Relaxed structures: Cd2Hg3ZnSe6

In Cd2Hg3ZnSe6, one Se atom in 24 (next to 1 Cd and 3 Hg) was replaced by S or Br. All runs used one cell of 48 atoms, in which the atoms and the lattice relaxed.

Cd2Hg3ZnSe6 (P3m1), relaxed in r2SCAN:
{"group": "P3m1", "cell": {"a": 4.291, "c": 21.195}, "sites": [["Cd", "1a", 0, 0, 0.4972], ["Cd", "1c", "2/3", "1/3", 0.6661], ["Hg", "1a", 0, 0, 0.8371], ["Hg", "1c", "2/3", "1/3", 0.0089], ["Hg", "1c", "2/3", "1/3", 0.3283], ["Se", "1a", 0, 0, 0.2826], ["Se", "1a", 0, 0, 0.6224], ["Se", "1a", 0, 0, 0.9626], ["Se", "1c", "2/3", "1/3", 0.135], ["Se", "1c", "2/3", "1/3", 0.4539], ["Se", "1c", "2/3", "1/3", 0.7912], ["Zn", "1a", 0, 0, 0.1665]]}

Cd2Hg3ZnSe6 (P3m1), relaxed in PBEsol:
{"group": "P3m1", "cell": {"a": 4.259, "c": 21.024}, "sites": [["Cd", "1a", 0, 0, 0.5027], ["Cd", "1c", "2/3", "1/3", 0.3341], ["Hg", "1a", 0, 0, 0.1631], ["Hg", "1c", "2/3", "1/3", 0.6717], ["Hg", "1c", "2/3", "1/3", 0.9911], ["Se", "1a", 0, 0, 0.0376], ["Se", "1a", 0, 0, 0.3774], ["Se", "1a", 0, 0, 0.7171], ["Se", "1c", "2/3", "1/3", 0.2086], ["Se", "1c", "2/3", "1/3", 0.546], ["Se", "1c", "2/3", "1/3", 0.8651], ["Zn", "1a", 0, 0, 0.8336]]}

Cd2Hg3ZnSe6 (P3m1), relaxed in r2SCAN+SOC:
{"group": "P3m1", "cell": {"a": 4.283, "c": 21.16}, "sites": [["Cd", "1a", 0, 0, 0.4971], ["Cd", "1c", "2/3", "1/3", 0.6664], ["Hg", "1a", 0, 0, 0.8374], ["Hg", "1c", "2/3", "1/3", 0.0088], ["Hg", "1c", "2/3", "1/3", 0.328], ["Se", "1a", 0, 0, 0.2827], ["Se", "1a", 0, 0, 0.6225], ["Se", "1a", 0, 0, 0.9627], ["Se", "1c", "2/3", "1/3", 0.1346], ["Se", "1c", "2/3", "1/3", 0.4534], ["Se", "1c", "2/3", "1/3", 0.7919], ["Zn", "1a", 0, 0, 0.1664]]}

Cd2Hg3ZnSe6 (P3m1), relaxed in HSE06:
{"group": "P3m1", "cell": {"a": 4.301, "c": 21.17}, "sites": [["Cd", "1a", 0, 0, 0.5027], ["Cd", "1c", "2/3", "1/3", 0.3337], ["Hg", "1a", 0, 0, 0.1632], ["Hg", "1c", "2/3", "1/3", 0.6718], ["Hg", "1c", "2/3", "1/3", 0.9921], ["Se", "1a", 0, 0, 0.0373], ["Se", "1a", 0, 0, 0.3772], ["Se", "1a", 0, 0, 0.7165], ["Se", "1c", "2/3", "1/3", 0.208], ["Se", "1c", "2/3", "1/3", 0.5461], ["Se", "1c", "2/3", "1/3", 0.8659], ["Zn", "1a", 0, 0, 0.8336]]}

Cd2Hg3ZnSe6 (P3m1), relaxed in PBE0:
{"group": "P3m1", "cell": {"a": 4.297, "c": 21.156}, "sites": [["Cd", "1a", 0, 0, 0.4973], ["Cd", "1c", "2/3", "1/3", 0.6663], ["Hg", "1a", 0, 0, 0.8368], ["Hg", "1c", "2/3", "1/3", 0.0079], ["Hg", "1c", "2/3", "1/3", 0.3282], ["Se", "1a", 0, 0, 0.2834], ["Se", "1a", 0, 0, 0.6228], ["Se", "1a", 0, 0, 0.9627], ["Se", "1c", "2/3", "1/3", 0.1341], ["Se", "1c", "2/3", "1/3", 0.454], ["Se", "1c", "2/3", "1/3", 0.7919], ["Zn", "1a", 0, 0, 0.1664]]}

S substituting for Se (next to 1 Cd and 3 Hg) in Cd2Hg3ZnSe6 (P3m1), 1 in 24, relaxed in r2SCAN:
{"group": "P3m1", "cell": {"a": 8.567, "c": 21.153}, "sites": [["Cd", "1a", 0, 0, 0.6716], ["Cd", "1c", "2/3", "1/3", 0.4972], ["Cd", "3d", 0, 0.5, 0.6661], ["Cd", "3d", 0.1658, 0.3315, 0.4984], ["Hg", "1a", 0, 0, 0.0099], ["Hg", "1a", 0, 0, 0.3274], ["Hg", "1c", "2/3", "1/3", 0.8369], ["Hg", "3d", 0.0016, 0.5008, 0.0075], ["Hg", "3d", 0.1626, 0.3252, 0.8351], ["Hg", "3d", 0.5002, 0.0004, 0.3289], ["S", "1a", 0, 0, 0.7922], ["Se", "1a", 0, 0, 0.1355], ["Se", "1a", 0, 0, 0.4535], ["Se", "1c", "2/3", "1/3", 0.2824], ["Se", "1c", "2/3", "1/3", 0.6224], ["Se", "1c", "2/3", "1/3", 0.9624], ["Se", "3d", 0.0002, 0.5001, 0.1341], ["Se", "3d", 0.0007, 0.5004, 0.7914], ["Se", "3d", 0.001, 0.5005, 0.4547], ["Se", "3d", 0.1651, 0.3303, 0.6238], ["Se", "3d", 0.1656, 0.3313, 0.9612], ["Se", "3d", 0.1671, 0.3342, 0.2825], ["Zn", "1c", "2/3", "1/3", 0.1659], ["Zn", "3d", 0.1672, 0.3345, 0.1662]]}

S substituting for Se (next to 1 Cd and 3 Hg) in Cd2Hg3ZnSe6 (P3m1), 1 in 24, relaxed in PBEsol:
{"group": "P3m1", "cell": {"a": 8.505, "c": 20.982}, "sites": [["Cd", "1a", 0, 0, 0.6717], ["Cd", "1c", "2/3", "1/3", 0.4973], ["Cd", "3d", 0.0001, 0.5, 0.666], ["Cd", "3d", 0.1658, 0.3316, 0.4985], ["Hg", "1a", 0, 0, 0.0097], ["Hg", "1a", 0, 0, 0.3276], ["Hg", "1c", "2/3", "1/3", 0.8362], ["Hg", "3d", 0.0014, 0.5007, 0.0075], ["Hg", "3d", 0.1623, 0.3247, 0.8348], ["Hg", "3d", 0.5002, 0.0003, 0.329], ["S", "1a", 0, 0, 0.7924], ["Se", "1a", 0, 0, 0.1353], ["Se", "1a", 0, 0, 0.4536], ["Se", "1c", "2/3", "1/3", 0.2827], ["Se", "1c", "2/3", "1/3", 0.6226], ["Se", "1c", "2/3", "1/3", 0.962], ["Se", "3d", 0.0002, 0.5001, 0.134], ["Se", "3d", 0.001, 0.5005, 0.7915], ["Se", "3d", 0.001, 0.5005, 0.4548], ["Se", "3d", 0.1651, 0.3302, 0.624], ["Se", "3d", 0.1657, 0.3314, 0.961], ["Se", "3d", 0.1671, 0.3342, 0.2828], ["Zn", "1c", "2/3", "1/3", 0.1658], ["Zn", "3d", 0.1672, 0.3343, 0.1661]]}

S substituting for Se (next to 1 Cd and 3 Hg) in Cd2Hg3ZnSe6 (P3m1), 1 in 24, relaxed in HSE06:
{"group": "P3m1", "cell": {"a": 8.587, "c": 21.127}, "sites": [["Cd", "1a", 0, 0, 0.6718], ["Cd", "1c", "2/3", "1/3", 0.4972], ["Cd", "3d", 0.0001, 0.5, 0.6663], ["Cd", "3d", 0.166, 0.3319, 0.4984], ["Hg", "1a", 0, 0, 0.0085], ["Hg", "1a", 0, 0, 0.3277], ["Hg", "1c", "2/3", "1/3", 0.8362], ["Hg", "3d", 0.001, 0.5005, 0.0066], ["Hg", "3d", 0.1627, 0.3254, 0.835], ["Hg", "3d", 0.5001, 0.0001, 0.3287], ["S", "1a", 0, 0, 0.7929], ["Se", "1a", 0, 0, 0.1343], ["Se", "1a", 0, 0, 0.4538], ["Se", "1c", "2/3", "1/3", 0.2834], ["Se", "1c", "2/3", "1/3", 0.6228], ["Se", "1c", "2/3", "1/3", 0.9622], ["Se", "3d", 0.0002, 0.5001, 0.1333], ["Se", "3d", 0.0008, 0.5004, 0.7921], ["Se", "3d", 0.0009, 0.5004, 0.4546], ["Se", "3d", 0.1652, 0.3305, 0.6242], ["Se", "3d", 0.1658, 0.3317, 0.9613], ["Se", "3d", 0.1669, 0.3339, 0.2834], ["Zn", "1c", "2/3", "1/3", 0.1659], ["Zn", "3d", 0.1671, 0.3342, 0.1661]]}

S substituting for Se (next to 1 Cd and 3 Hg) in Cd2Hg3ZnSe6 (P3m1), 1 in 24, relaxed in PBE0:
{"group": "P3m1", "cell": {"a": 8.579, "c": 21.114}, "sites": [["Cd", "1a", 0, 0, 0.6718], ["Cd", "1c", "2/3", "1/3", 0.4972], ["Cd", "3d", 0.0001, 0.5, 0.6663], ["Cd", "3d", 0.1659, 0.3319, 0.4984], ["Hg", "1a", 0, 0, 0.0086], ["Hg", "1a", 0, 0, 0.3277], ["Hg", "1c", "2/3", "1/3", 0.8362], ["Hg", "3d", 0.0011, 0.5005, 0.0067], ["Hg", "3d", 0.1627, 0.3254, 0.835], ["Hg", "3d", 0.5001, 0.0001, 0.3287], ["S", "1a", 0, 0, 0.7929], ["Se", "1a", 0, 0, 0.1344], ["Se", "1a", 0, 0, 0.4538], ["Se", "1c", "2/3", "1/3", 0.2833], ["Se", "1c", "2/3", "1/3", 0.6228], ["Se", "1c", "2/3", "1/3", 0.9622], ["Se", "3d", 0.0002, 0.5001, 0.1333], ["Se", "3d", 0.0008, 0.5004, 0.792], ["Se", "3d", 0.0009, 0.5004, 0.4546], ["Se", "3d", 0.1652, 0.3304, 0.6242], ["Se", "3d", 0.1658, 0.3317, 0.9613], ["Se", "3d", 0.1669, 0.3339, 0.2834], ["Zn", "1c", "2/3", "1/3", 0.1659], ["Zn", "3d", 0.1671, 0.3342, 0.1661]]}

Br substituting for Se (next to 1 Cd and 3 Hg) in Cd2Hg3ZnSe6 (P3m1), 1 in 24, relaxed in r2SCAN:
{"group": "P3m1", "cell": {"a": 8.601, "c": 21.366}, "sites": [["Br", "1a", 0, 0, 0.7865], ["Cd", "1a", 0, 0, 0.6583], ["Cd", "1c", "2/3", "1/3", 0.4948], ["Cd", "3d", 0.1671, 0.3341, 0.4956], ["Cd", "3d", 0.501, 0.0019, 0.6634], ["Hg", "1a", 0, 0, 0.012], ["Hg", "1a", 0, 0, 0.3288], ["Hg", "1c", "2/3", "1/3", 0.8477], ["Hg", "3d", 0.0002, 0.5001, 0.3277], ["Hg", "3d", 0.0066, 0.5033, 0.0113], ["Hg", "3d", 0.1879, 0.3758, 0.8403], ["Se", "1a", 0, 0, 0.1363], ["Se", "1a", 0, 0, 0.454], ["Se", "1c", "2/3", "1/3", 0.2828], ["Se", "1c", "2/3", "1/3", 0.6196], ["Se", "1c", "2/3", "1/3", 0.9686], ["Se", "3d", 0.0003, 0.5001, 0.453], ["Se", "3d", 0.0008, 0.5004, 0.1363], ["Se", "3d", 0.1658, 0.3316, 0.9622], ["Se", "3d", 0.1663, 0.3326, 0.2832], ["Se", "3d", 0.1677, 0.3355, 0.6208], ["Se", "3d", 0.5059, 0.0119, 0.7882], ["Zn", "1c", "2/3", "1/3", 0.1676], ["Zn", "3d", 0.1671, 0.3342, 0.1681]]}

Br substituting for Se (next to 1 Cd and 3 Hg) in Cd2Hg3ZnSe6 (P3m1), 1 in 24, relaxed in PBEsol:
{"group": "P3m1", "cell": {"a": 8.547, "c": 21.114}, "sites": [["Br", "1a", 0, 0, 0.7884], ["Cd", "1a", 0, 0, 0.659], ["Cd", "1c", "2/3", "1/3", 0.4945], ["Cd", "3d", 0.1669, 0.3339, 0.4956], ["Cd", "3d", 0.501, 0.0021, 0.6634], ["Hg", "1a", 0, 0, 0.0111], ["Hg", "1a", 0, 0, 0.3283], ["Hg", "1c", "2/3", "1/3", 0.8474], ["Hg", "3d", 0.0001, 0.5001, 0.3272], ["Hg", "3d", 0.006, 0.503, 0.011], ["Hg", "3d", 0.1866, 0.3732, 0.8401], ["Se", "1a", 0, 0, 0.1361], ["Se", "1a", 0, 0, 0.4541], ["Se", "1c", "2/3", "1/3", 0.2828], ["Se", "1c", "2/3", "1/3", 0.6199], ["Se", "1c", "2/3", "1/3", 0.9689], ["Se", "3d", 0.0005, 0.5003, 0.4531], ["Se", "3d", 0.0007, 0.5004, 0.1364], ["Se", "3d", 0.166, 0.3319, 0.9627], ["Se", "3d", 0.1663, 0.3326, 0.2832], ["Se", "3d", 0.1676, 0.3353, 0.6214], ["Se", "3d", 0.506, 0.012, 0.7889], ["Zn", "1c", "2/3", "1/3", 0.1664], ["Zn", "3d", 0.167, 0.334, 0.1669]]}

Br substituting for Se (next to 1 Cd and 3 Hg) in Cd2Hg3ZnSe6 (P3m1), 1 in 24, relaxed in r2SCAN+SOC:
{"group": "P3m1", "cell": {"a": 8.588, "c": 21.311}, "sites": [["Br", "1a", 0, 0, 0.7873], ["Cd", "1a", 0, 0, 0.6589], ["Cd", "1c", "2/3", "1/3", 0.4946], ["Cd", "3d", 0.167, 0.3341, 0.4954], ["Cd", "3d", 0.5009, 0.0018, 0.6637], ["Hg", "1a", 0, 0, 0.0114], ["Hg", "1a", 0, 0, 0.3284], ["Hg", "1c", "2/3", "1/3", 0.8475], ["Hg", "3d", 0.0002, 0.5001, 0.3273], ["Hg", "3d", 0.0058, 0.5029, 0.0112], ["Hg", "3d", 0.1882, 0.3763, 0.8409], ["Se", "1a", 0, 0, 0.1357], ["Se", "1a", 0, 0, 0.4535], ["Se", "1c", "2/3", "1/3", 0.2829], ["Se", "1c", "2/3", "1/3", 0.6197], ["Se", "1c", "2/3", "1/3", 0.9685], ["Se", "3d", 0.0003, 0.5001, 0.4526], ["Se", "3d", 0.0007, 0.5003, 0.136], ["Se", "3d", 0.166, 0.332, 0.9626], ["Se", "3d", 0.1663, 0.3326, 0.2832], ["Se", "3d", 0.1677, 0.3353, 0.6209], ["Se", "3d", 0.5057, 0.0114, 0.7889], ["Zn", "1c", "2/3", "1/3", 0.1674], ["Zn", "3d", 0.167, 0.334, 0.1678]]}

Br substituting for Se (next to 1 Cd and 3 Hg) in Cd2Hg3ZnSe6 (P3m1), 1 in 24, relaxed in HSE06:
{"group": "P3m1", "cell": {"a": 8.633, "c": 21.315}, "sites": [["Br", "1a", 0, 0, 0.7869], ["Cd", "1a", 0, 0, 0.6572], ["Cd", "1c", "2/3", "1/3", 0.4951], ["Cd", "3d", 0.1671, 0.3342, 0.4953], ["Cd", "3d", 0.5008, 0.0016, 0.6638], ["Hg", "1a", 0, 0, 0.0097], ["Hg", "1a", 0, 0, 0.3282], ["Hg", "1c", "2/3", "1/3", 0.8441], ["Hg", "3d", 0.0002, 0.5001, 0.3274], ["Hg", "3d", 0.0024, 0.5012, 0.0106], ["Hg", "3d", 0.1858, 0.3715, 0.8408], ["Se", "1a", 0, 0, 0.1348], ["Se", "1a", 0, 0, 0.4541], ["Se", "1c", "2/3", "1/3", 0.2841], ["Se", "1c", "2/3", "1/3", 0.6207], ["Se", "1c", "2/3", "1/3", 0.9663], ["Se", "3d", 0.0004, 0.5002, 0.1356], ["Se", "3d", 0.1664, 0.3328, 0.2842], ["Se", "3d", 0.1665, 0.333, 0.963], ["Se", "3d", 0.1679, 0.3357, 0.6212], ["Se", "3d", 0.5, 0, 0.4533], ["Se", "3d", 0.5041, 0.0082, 0.7895], ["Zn", "1c", "2/3", "1/3", 0.1678], ["Zn", "3d", 0.1667, 0.3334, 0.1679]]}
